Relaxed structures: Ga3AlAs4

One point defect at a time was put into Ga3AlAs4: Ga-on-As antisite (site 4 of 4); Ga interstitial. The perfect cell has 64 atoms. Its lattice was held, and the atoms relaxed.

A neutral Ga-on-As antisite (site 4 of 4) in Ga3AlAs4 (P21), 64-atom cell, relaxed in r2SCAN:
64
Lattice="-6.9564 -6.9633 6.9617 6.9564 -6.9633 -6.9617 6.9625 6.9633 6.9678" pbc="T T T"
As 7.944 -4.471 -4.229
Ga 4.562 -9.351 -4.098
Ga 5.857 -5.871 -4.121
As 4.459 -4.473 -2.732
As 2.502 -2.461 -0.777
As 9.43 -2.458 -0.752
As 2.48 -9.453 -0.744
As 0.925 -5.989 -0.718
As 7.957 -5.932 -0.737
Al 5.866 -4.567 -0.659
Ga 4.571 -8.068 -0.637
Ga 4.602 -1.092 -0.621
Ga 11.548 -1.12 -0.639
Ga 2.379 -11.543 0.645
Ga 2.361 -4.576 0.63
Al 1.083 -1.122 0.639
Al 1.085 -8.074 0.66
As 4.462 -5.96 0.726
Al 8.043 -1.091 0.659
As 5.975 -2.511 0.764
As 2.492 -7.963 2.742
As 7.936 -4.458 2.722
As 2.475 -1 2.728
As 9.439 -0.987 2.747
As 7.98 2.521 2.717
Ga -2.32 -9.357 2.825
Ga -1.037 -5.882 2.771
Ga 5.847 -5.839 2.827
As 1.02 -4.466 2.752
Ga 4.564 -2.395 2.835
Ga 5.864 1.109 2.861
Ga 1.086 -9.346 4.141
Ga 2.393 -5.872 4.143
Ga 1.104 -2.398 4.147
Ga 8.05 -2.401 4.131
Ga 2.361 1.088 4.133
Ga 9.319 1.107 4.14
As -2.437 -4.486 4.219
As 4.468 -4.473 4.25
As -0.985 -0.995 4.239
As 5.979 -1.012 4.207
As -0.976 -7.95 4.255
As 4.454 2.459 4.287
As -5.968 -5.99 6.211
As 0.97 -5.987 6.213
As 2.498 -2.513 6.206
Al -1.084 -4.557 6.319
Al 5.883 -4.574 6.315
Ga 4.567 -1.039 6.266
Al 5.759 2.294 6.42
Ga 2.395 -4.599 7.578
Al 1.098 -1.082 7.551
Ga 2.46 2.443 7.61
As -2.472 -5.951 7.719
As 4.496 -5.982 7.7
As -0.977 -2.489 7.729
As 5.968 -2.484 7.674
As 5.944 4.416 7.738
Ga 4.244 0.75 7.947
As 2.664 -0.818 9.527
Ga -2.374 -2.39 9.826
Ga 1.165 -2.324 11.033
Ga 2.399 1.166 11.105
As -0.954 -0.975 11.168

A neutral Ga-on-As antisite (site 4 of 4) in Ga3AlAs4 (P21), 64-atom cell, relaxed in PBEsol:
64
Lattice="-6.9208 -6.929 6.9221 6.9208 -6.929 -6.9221 6.9405 6.929 6.9418" pbc="T T T"
As 7.888 -4.435 -4.219
Ga 4.545 -9.298 -4.077
Ga 5.827 -5.842 -4.101
As 4.422 -4.436 -2.699
As 2.487 -9.424 -0.755
As 2.507 -2.466 -0.782
As 9.408 -2.453 -0.759
As 0.894 -5.97 -0.731
As 7.935 -5.914 -0.731
Al 5.853 -4.546 -0.653
Ga 4.551 -8.027 -0.625
Ga 4.582 -1.088 -0.602
Ga 11.504 -1.105 -0.631
Ga 2.371 -11.487 0.641
Ga 2.348 -4.551 0.621
Al 1.076 -1.111 0.64
Al 1.08 -8.027 0.658
As 4.428 -5.942 0.738
Al 8.011 -1.081 0.676
As 5.969 -2.516 0.791
As 2.5 -7.914 2.717
Ga -1.016 -5.867 2.733
As 1.005 -4.427 2.724
As 7.892 -4.42 2.681
As 2.48 -0.978 2.711
As 9.424 -0.964 2.74
As 7.93 2.518 2.704
Ga -2.317 -9.306 2.825
Ga 5.823 -5.811 2.813
Ga 4.542 -2.38 2.83
Ga 5.85 1.104 2.851
Ga 1.079 -9.302 4.119
Ga 2.389 -5.85 4.12
Ga 1.098 -2.383 4.135
Ga 8.025 -2.397 4.119
Ga 2.361 1.09 4.109
Ga 9.279 1.102 4.144
As -2.437 -4.461 4.181
As 4.435 -4.434 4.245
As -0.962 -0.97 4.239
As 5.976 -0.993 4.21
As -0.952 -7.883 4.253
As 4.428 2.464 4.279
As -5.951 -5.973 6.152
As 0.953 -5.979 6.158
As 2.518 -2.527 6.163
Ga 4.549 -1.038 6.24
Al -1.077 -4.531 6.271
Al 5.864 -4.546 6.292
Al 5.705 2.274 6.426
Ga 2.383 -4.588 7.549
Al 1.109 -1.084 7.526
Ga 2.489 2.445 7.576
As 4.465 -5.966 7.683
As -2.465 -5.932 7.692
As -0.951 -2.493 7.709
As 5.96 -2.482 7.669
As 5.945 4.393 7.72
Ga 4.228 0.72 7.917
As 2.657 -0.82 9.496
Ga -2.355 -2.385 9.782
Ga 1.168 -2.313 10.985
Ga 2.391 1.155 11.04
As -0.927 -0.952 11.129

A neutral Ga interstitial in Ga3AlAs4 (P21), 64-atom cell, relaxed in r2SCAN:
65
Lattice="-6.9564 -6.9633 6.9617 6.9564 -6.9633 -6.9617 6.9625 6.9633 6.9678" pbc="T T T"
Ga 5.869 -5.889 -4.157
As 7.958 -4.501 -4.226
Ga 4.415 -9.429 -4.103
As 5.878 -8.033 -2.728
As 4.463 -4.508 -2.748
As 1.024 -12.858 -0.876
As 2.469 -9.401 -0.767
As 7.888 -6.026 -0.764
As 9.353 -2.516 -0.777
Ga 4.672 -1.238 -0.775
As 0.991 -5.978 -0.742
Al 5.848 -4.596 -0.654
As 2.464 -2.494 -0.717
Ga 11.429 -1.148 -0.668
Ga 4.554 -8.073 -0.593
Ga 2.351 -11.423 0.619
Ga 9.302 -4.611 0.597
Al 8.014 -1.11 0.648
Al 2.257 -0.469 0.594
Al 1.061 -8.055 0.652
Ga 2.369 -4.576 0.671
As 4.463 -5.97 0.753
As 5.97 -2.533 0.777
Ga -0.088 -0.802 1.404
As 2.475 -7.969 2.72
As 0.966 -4.505 2.726
As 7.925 -4.481 2.687
As 9.391 -0.989 2.731
Ga -2.435 -9.399 2.799
Ga 4.555 -9.368 2.84
Ga -1.127 -5.882 2.766
Ga 5.863 -5.914 2.832
As 7.914 2.469 2.758
Ga 4.645 -2.468 2.909
As 2.604 -1.066 2.931
Ga 5.852 1.03 2.856
Ga 1.084 -9.378 4.087
As -0.989 -7.991 4.119
Ga 2.353 -5.898 4.133
Ga 1.006 -2.449 4.133
Ga 8.046 -2.417 4.124
Ga 9.327 1.083 4.131
As -2.512 -4.536 4.21
As 4.473 -4.543 4.247
Ga 2.381 1.078 4.172
As 4.446 2.455 4.203
As 5.992 -1.026 4.281
As 0.922 -6.011 6.208
As 2.426 -2.531 6.204
Al -1.142 -4.607 6.28
Al 5.832 -4.607 6.334
Ga 4.529 -1.185 6.316
Al 5.802 2.223 6.251
Ga 2.306 -4.597 7.598
Al 1.053 -1.134 7.605
As -2.522 -6.025 7.701
As 4.397 -5.995 7.687
As -1.015 -2.55 7.725
As 5.964 -2.539 7.715
As 4.402 0.899 7.685
As 5.662 4.211 7.701
As 2.438 -1.045 9.689
Ga 2.392 1.091 10.991
Ga 1.056 -2.392 11.131
As -1.018 -1.023 11.221

A neutral Ga interstitial in Ga3AlAs4 (P21), 64-atom cell, relaxed in PBEsol:
65
Lattice="-6.9208 -6.929 6.9221 6.9208 -6.929 -6.9221 6.9405 6.929 6.9418" pbc="T T T"
As 7.891 -4.463 -4.214
Ga 4.418 -9.368 -4.112
Ga 5.806 -5.838 -4.1
As 5.832 -7.965 -2.684
As 4.406 -4.447 -2.695
As 0.973 -12.875 -0.864
As 2.457 -9.39 -0.768
As 0.975 -5.969 -0.754
As 7.835 -6.006 -0.769
As 2.519 -2.53 -0.766
As 9.343 -2.512 -0.762
Ga 4.713 -1.234 -0.778
Ga 4.527 -8.055 -0.57
Al 5.819 -4.566 -0.637
Ga 11.409 -1.143 -0.619
Al 2.347 -0.504 0.548
Ga 2.329 -11.405 0.617
Ga 9.258 -4.589 0.606
Al 1.053 -8.022 0.659
Ga 2.363 -4.562 0.666
Al 7.983 -1.098 0.661
As 4.43 -5.962 0.768
As 5.967 -2.541 0.82
Ga -0.043 -0.693 1.391
As 2.497 -7.907 2.691
Ga -1.127 -5.84 2.746
As 0.947 -4.471 2.696
As 7.867 -4.451 2.673
As 9.371 -0.973 2.717
As 7.863 2.47 2.735
Ga -2.423 -9.342 2.79
Ga 5.836 -5.894 2.823
Ga 5.825 1.027 2.845
Ga 4.612 -2.449 2.915
As 2.555 -1.067 2.911
Ga 1.112 -9.331 4.068
As -0.939 -7.934 4.086
Ga 2.347 -5.864 4.111
Ga 0.95 -2.448 4.128
Ga 8.011 -2.409 4.113
Ga 2.352 1.071 4.14
Ga 9.284 1.08 4.115
As -2.527 -4.489 4.188
As 4.446 -4.517 4.249
As 4.4 2.452 4.192
As 5.932 -7.931 4.268
As 5.979 -0.997 4.285
As 0.907 -6.001 6.149
Al -1.113 -4.555 6.214
As 2.423 -2.528 6.15
Al 5.779 2.208 6.214
Al 5.797 -4.594 6.332
Ga 4.509 -1.176 6.292
Ga 2.287 -4.573 7.55
Al 1.051 -1.124 7.568
As -2.479 -5.991 7.655
As 4.349 -5.978 7.698
As -0.986 -2.559 7.716
As 5.951 -2.537 7.703
As 4.371 0.888 7.671
As 5.76 4.195 7.681
As 2.449 -1.03 9.629
Ga -2.379 -2.392 9.766
Ga 2.376 1.075 10.943
Ga 1.06 -2.385 11.076
